Relaxed structures: MgMn2P2O8F2

In MgMn2P2O8F2, one P atom in 4 was replaced by Si or Sn. All runs used one cell of 30 atoms, in which the atoms and the lattice relaxed.

MgMn2P2O8F2 (P-1), spin-polarized, relaxed in HSE06:
{"group": "P-1", "cell": {"a": 5.074, "b": 5.329, "c": 7.233, "alpha": 108.98, "beta": 106.71, "gamma": 90.97}, "sites": [["F", "2i", 0.1333, 0.8804, 0.2334], ["Mg", "1a", 0, 0, 0], ["Mn", "1c", 0, 0.5, 0], ["Mn", "1f", 0.5, 0, 0.5], ["O", "2i", 0.1937, 0.6753, 0.8755], ["O", "2i", 0.3017, 0.318, 0.0977], ["O", "2i", 0.3468, 0.2983, 0.6418], ["O", "2i", 0.3532, 0.7664, 0.611], ["P", "2i", 0.398, 0.5985, 0.7474]]}

MgMn2P2O8F2 (P-1), spin-polarized, relaxed in PBEsol:
{"group": "P-1", "cell": {"a": 5.085, "b": 5.316, "c": 7.195, "alpha": 108.85, "beta": 106.7, "gamma": 91.43}, "sites": [["F", "2i", 0.1367, 0.8811, 0.2352], ["Mg", "1a", 0, 0, 0], ["Mn", "1c", 0, 0.5, 0], ["Mn", "1f", 0.5, 0, 0.5], ["O", "2i", 0.1889, 0.6749, 0.8716], ["O", "2i", 0.303, 0.32, 0.0964], ["O", "2i", 0.3402, 0.286, 0.6454], ["O", "2i", 0.3526, 0.7513, 0.6], ["P", "2i", 0.3962, 0.5909, 0.7448]]}

MgMn2P2O8F2 (P-1), spin-polarized, relaxed in r2SCAN+rVV10:
{"group": "P-1", "cell": {"a": 5.06, "b": 5.311, "c": 7.156, "alpha": 109.3, "beta": 107.08, "gamma": 91.49}, "sites": [["F", "2i", 0.1358, 0.8844, 0.2365], ["Mg", "1a", 0, 0, 0], ["Mn", "1c", 0, 0.5, 0], ["Mn", "1f", 0.5, 0, 0.5], ["O", "2i", 0.1877, 0.6771, 0.8715], ["O", "2i", 0.3058, 0.3182, 0.0973], ["O", "2i", 0.3364, 0.2836, 0.6477], ["O", "2i", 0.3459, 0.7406, 0.5931], ["P", "2i", 0.3919, 0.5892, 0.743]]}

MgMn2P2O8F2 (P-1), spin-polarized, relaxed in PBEsol0:
{"group": "P-1", "cell": {"a": 5.041, "b": 5.289, "c": 7.16, "alpha": 109.03, "beta": 106.79, "gamma": 91.27}, "sites": [["F", "2i", 0.135, 0.8805, 0.2342], ["Mg", "1a", 0, 0, 0], ["Mn", "1c", 0, 0.5, 0], ["Mn", "1f", 0.5, 0, 0.5], ["O", "2i", 0.1909, 0.6755, 0.8741], ["O", "2i", 0.3024, 0.3188, 0.0963], ["O", "2i", 0.3436, 0.2918, 0.6442], ["O", "2i", 0.3534, 0.7575, 0.6049], ["P", "2i", 0.3964, 0.5947, 0.7462]]}

Si substituting for P in MgMn2P2O8F2 (P-1), 1 in 4, spin-polarized, relaxed in HSE06:
30
Lattice="4.9917 5.3698 0.0198 2.2156 -2.8979 -6.3647 -5.2019 5.3163 0.027" pbc="T T T"
Mg -2.982 2.417 -6.336
Mg 2.113 2.448 -6.333
Mn 2.073 5.167 -6.313
O 3.41 3.893 -5.777
O -1.686 3.891 -5.703
O 0.929 -1.503 -5.568
O 0.836 3.896 -5.568
F 2.165 6.587 -4.796
P -0.476 3.986 -4.726
P 4.596 3.981 -4.744
F 2.472 1.316 -4.65
O 4.6 5.339 -4.091
O -0.461 5.377 -4.08
O -0.493 2.798 -3.81
O 4.524 2.773 -3.829
Mn -1.611 6.522 -3.132
Mn 3.481 6.588 -3.146
O 2.509 4.969 -2.528
O -2.513 5.11 -2.538
O 2.395 7.731 -2.261
O 2.477 2.408 -2.225
F -0.451 6.479 -1.666
Si -2.581 3.793 -1.579
P 2.486 3.8 -1.593
F -0.179 1.199 -1.506
O 1.178 3.908 -0.749
O 1.01 9.285 -0.735
O 3.672 3.908 -0.594
O -1.344 3.896 -0.494
Mn -0.064 2.653 -0.017

Si substituting for P in MgMn2P2O8F2 (P-1), 1 in 4, spin-polarized, relaxed in PBEsol:
30
Lattice="4.9773 5.3362 0.0173 2.2409 -2.9063 -6.3492 -5.2298 5.3229 0.0419" pbc="T T T"
Mg -2.987 2.416 -6.306
Mg 2.116 2.429 -6.319
Mn 2.058 5.133 -6.291
O 3.417 3.886 -5.761
O -1.686 3.888 -5.69
O 0.964 -1.509 -5.525
O 0.845 3.86 -5.521
F 2.182 6.543 -4.766
F 2.481 1.303 -4.66
P -0.483 3.992 -4.688
P 4.601 3.979 -4.712
O -0.343 0.024 -4.094
O -0.441 5.406 -4.076
O 4.518 2.78 -3.768
O -0.523 2.813 -3.74
Mn -1.628 6.513 -3.115
Mn 3.465 6.549 -3.131
O 2.523 4.918 -2.568
O -2.512 5.059 -2.566
O 2.447 2.345 -2.207
O 2.334 7.639 -2.245
Si -2.605 3.76 -1.581
P 2.473 3.757 -1.601
F -0.465 6.467 -1.638
F -0.207 1.208 -1.51
O 1.143 3.903 -0.779
O 0.954 9.254 -0.754
O 3.647 3.875 -0.57
O -1.378 3.868 -0.472
Mn -0.073 2.651 -0.005

Si substituting for P in MgMn2P2O8F2 (P-1), 1 in 4, spin-polarized, relaxed in r2SCAN:
30
Lattice="4.9774 5.3511 -0.0042 2.2443 -2.8921 -6.3266 -5.2149 5.3235 0.0377" pbc="T T T"
Mg -2.969 2.431 -6.287
Mg 2.128 2.45 -6.307
Mn 2.078 5.161 -6.298
O 3.432 3.893 -5.754
O -1.667 3.896 -5.666
O 5.94 3.842 -5.511
O 0.854 3.886 -5.53
F 2.187 6.581 -4.774
P -0.457 4.01 -4.684
P 4.612 3.989 -4.714
F 2.477 1.326 -4.647
O -0.339 0.013 -4.082
O -0.427 5.428 -4.09
O 4.524 2.802 -3.766
O -0.485 2.854 -3.723
Mn -1.613 6.524 -3.118
Mn 3.474 6.572 -3.143
O 2.499 4.907 -2.591
O -2.5 5.065 -2.574
O 2.346 7.675 -2.253
O 2.451 2.353 -2.195
Si -2.596 3.779 -1.58
P 2.466 3.77 -1.612
F -0.445 6.472 -1.648
F -0.197 1.2 -1.506
O 1.155 3.911 -0.772
O 0.975 9.284 -0.772
O 3.648 3.902 -0.603
O -1.37 3.889 -0.483
Mn -0.072 2.654 -0.006

Si substituting for P in MgMn2P2O8F2 (P-1), 1 in 4, spin-polarized, relaxed in r2SCAN+rVV10:
30
Lattice="4.952 5.3297 -0.0174 2.2526 -2.8831 -6.2903 -5.2035 5.3162 0.044" pbc="T T T"
Mg 2.127 2.445 -6.273
Mg -2.949 2.434 -6.245
O 3.433 3.886 -5.731
O -1.648 3.892 -5.629
O 0.983 -1.51 -5.462
O 0.864 3.873 -5.493
F 2.183 6.564 -4.754
P 4.606 3.983 -4.687
F 2.473 1.326 -4.63
P -0.442 4.013 -4.645
O -0.308 0.035 -4.054
O -0.407 5.442 -4.076
O 4.511 2.806 -3.726
O -0.474 2.873 -3.665
Mn -1.608 6.513 -3.101
Mn 3.46 6.549 -3.134
O 2.482 4.866 -2.621
O -2.486 5.039 -2.586
O 2.428 2.32 -2.179
O 2.313 7.632 -2.246
P 2.443 3.748 -1.621
Si -2.596 3.765 -1.578
F -0.442 6.455 -1.635
F -0.196 1.197 -1.501
O 1.133 3.904 -0.785
O 0.948 9.265 -0.793
O 3.619 3.889 -0.607
O -1.384 3.877 -0.469
Mn -0.077 2.649 0
Mn -0.179 8.031 0.015

Si substituting for P in MgMn2P2O8F2 (P-1), 1 in 4, spin-polarized, relaxed in PBEsol0:
30
Lattice="4.9487 5.3171 0.0101 2.2186 -2.8787 -6.2928 -5.1828 5.2879 0.0326" pbc="T T T"
Mg -2.96 2.408 -6.258
Mg 2.103 2.427 -6.266
Mn 2.055 5.122 -6.251
O 3.391 3.865 -5.72
O -1.674 3.875 -5.636
O 0.942 -1.495 -5.496
O 0.836 3.863 -5.497
P -0.471 3.972 -4.66
P 4.57 3.954 -4.69
F 2.15 6.527 -4.744
F 2.468 1.3 -4.61
O -0.363 -0.003 -4.062
O -0.447 5.368 -4.037
O 4.486 2.759 -3.765
O -0.501 2.801 -3.73
Mn -1.608 6.48 -3.098
Mn 3.451 6.527 -3.116
O 2.496 4.905 -2.539
O -2.49 5.058 -2.534
O 2.447 2.357 -2.203
O 2.347 7.637 -2.234
Si -2.577 3.757 -1.567
P 2.459 3.753 -1.591
F -0.462 6.44 -1.641
F -0.182 1.195 -1.491
O 1.153 3.877 -0.756
O 0.973 9.215 -0.742
O 3.635 3.864 -0.588
O -1.351 3.863 -0.478
Mn -0.071 2.634 -0.01

Sn substituting for P in MgMn2P2O8F2 (P-1), 1 in 4, spin-polarized, relaxed in HSE06:
30
Lattice="4.9827 5.5708 0.0164 2.215 -3.0105 -6.2547 -5.2623 5.5884 -0.0246" pbc="T T T"
Mg 2.107 2.596 -6.258
Mn 2.166 -0.234 -6.235
Mn 2.017 5.412 -6.244
O -1.731 4.134 -5.654
O 3.372 4.094 -5.706
O 0.939 -1.574 -5.532
O 0.769 4.121 -5.355
P 4.591 4.143 -4.713
F 2.328 6.935 -4.743
F 2.441 1.603 -4.572
P -0.574 4.388 -4.629
O -0.565 5.863 -4.202
O -0.334 -0.055 -4.092
O 4.528 2.969 -3.754
O -0.812 3.441 -3.452
Mn 3.568 1.362 -3.138
Mn 3.422 6.583 -3.09
O -2.699 5.584 -2.746
O 2.514 4.912 -2.58
O 2.234 7.525 -2.185
O 2.491 2.44 -2.05
Sn -2.469 3.83 -1.949
F -0.56 6.734 -1.654
F -0.214 1.218 -1.59
P 2.491 3.867 -1.515
O 0.845 9.609 -0.868
O 1.185 4.048 -0.692
O 3.661 4.048 -0.506
O -1.272 4.05 -0.405
Mg -5.19 5.574 -0.09

Sn substituting for P in MgMn2P2O8F2 (P-1), 1 in 4, spin-polarized, relaxed in PBEsol:
30
Lattice="4.9705 5.56 0.024 2.2233 -3.0256 -6.239 -5.2634 5.5901 -0.0053" pbc="T T T"
Mn 2.163 -0.239 -6.201
Mn 2.012 5.396 -6.206
O 3.37 4.093 -5.681
O -1.726 4.129 -5.638
O 0.962 -1.59 -5.505
O 0.784 4.1 -5.318
P 4.591 4.136 -4.676
F 2.347 6.917 -4.705
F 2.438 1.598 -4.56
P -0.569 4.383 -4.598
O -0.55 5.865 -4.17
O -0.297 -0.04 -4.062
O 4.525 2.956 -3.707
O -0.807 3.415 -3.419
Mn 3.568 1.351 -3.123
Mn 3.422 6.556 -3.06
O -2.715 5.572 -2.73
O 2.515 4.881 -2.608
O 2.214 7.46 -2.145
O 2.474 2.402 -2.021
Sn -2.463 3.8 -1.949
F -0.213 1.227 -1.603
F -0.55 6.72 -1.633
P 2.479 3.847 -1.511
O 0.814 9.591 -0.87
O 1.149 4.055 -0.708
O 3.64 4.046 -0.476
O -1.307 4.038 -0.352
Mg -5.185 5.586 -0.078
Mg -0.13 5.615 0.009

Sn substituting for P in MgMn2P2O8F2 (P-1), 1 in 4, spin-polarized, relaxed in r2SCAN:
30
Lattice="4.9683 5.5486 0.0041 2.2331 -3.0067 -6.2293 -5.2668 5.5839 -0.0122" pbc="T T T"
Mn 2.174 -0.223 -6.199
Mn 2.013 5.399 -6.22
O 3.382 4.083 -5.678
O -1.715 4.131 -5.63
O 0.965 -1.583 -5.496
O 0.783 4.093 -5.319
P 4.603 4.132 -4.688
F 2.328 6.921 -4.727
F 2.455 1.598 -4.572
P -0.561 4.374 -4.597
O -0.539 5.849 -4.166
O -0.287 -0.037 -4.064
O 4.541 2.963 -3.713
O -0.81 3.417 -3.422
Mn 3.574 1.354 -3.128
Mn 3.427 6.56 -3.081
O -2.713 5.564 -2.744
O 2.509 4.873 -2.631
O 2.212 7.463 -2.156
O 2.47 2.413 -2.038
Sn -2.478 3.805 -1.951
F -0.202 1.231 -1.588
F -0.556 6.731 -1.63
P 2.472 3.854 -1.533
O 0.813 9.588 -0.888
O 1.156 4.06 -0.725
O 3.632 4.049 -0.51
O -1.305 4.044 -0.38
Mg -5.195 5.579 -0.081
Mg -0.128 5.603 -0.005

Sn substituting for P in MgMn2P2O8F2 (P-1), 1 in 4, spin-polarized, relaxed in r2SCAN+rVV10:
30
Lattice="4.941 5.5165 -0.0066 2.2393 -2.9938 -6.1998 -5.252 5.5642 -0.0036" pbc="T T T"
Mn 2.174 -0.216 -6.161
Mn 2.003 5.375 -6.191
O 3.379 4.066 -5.652
O -1.696 4.117 -5.6
O 0.982 -1.582 -5.46
O 0.795 4.062 -5.286
P 4.597 4.114 -4.662
F 2.315 6.893 -4.707
F 2.459 1.588 -4.563
P -0.546 4.35 -4.564
O -0.514 5.825 -4.135
O -0.255 -0.02 -4.035
O 4.536 2.951 -3.679
O -0.798 3.388 -3.392
Mn 3.568 1.344 -3.118
Mn 3.417 6.53 -3.072
O -2.707 5.53 -2.752
O 2.493 4.834 -2.662
O 2.188 7.404 -2.137
O 2.446 2.384 -2.032
Sn -2.481 3.781 -1.941
F -0.192 1.24 -1.581
F -0.557 6.706 -1.614
P 2.447 3.833 -1.546
O 0.786 9.548 -0.898
O 1.129 4.052 -0.747
O 3.599 4.033 -0.515
O -1.324 4.028 -0.362
Mg -5.18 5.565 -0.075
Mg -0.139 5.581 -0.008
